Relaxed structures: MoSTe

In MoSTe, every Mo atom was replaced by Ti, Sn or W. Each began in the structure of MoSTe, and the atoms and the lattice relaxed within its symmetry.

TiSTe (P-3m1), held on the lattice of MoSTe, spin-polarized, relaxed in PBE+D3(BJ) (VASP):
{"group": "P-3m1", "cell": {"a": 3.319, "c": 12.916}, "sites": [["S", "2d", "1/3", "2/3", 0.6064], ["Te", "2d", "1/3", "2/3", 0.871], ["Ti", "2d", "1/3", "2/3", 0.287]]}
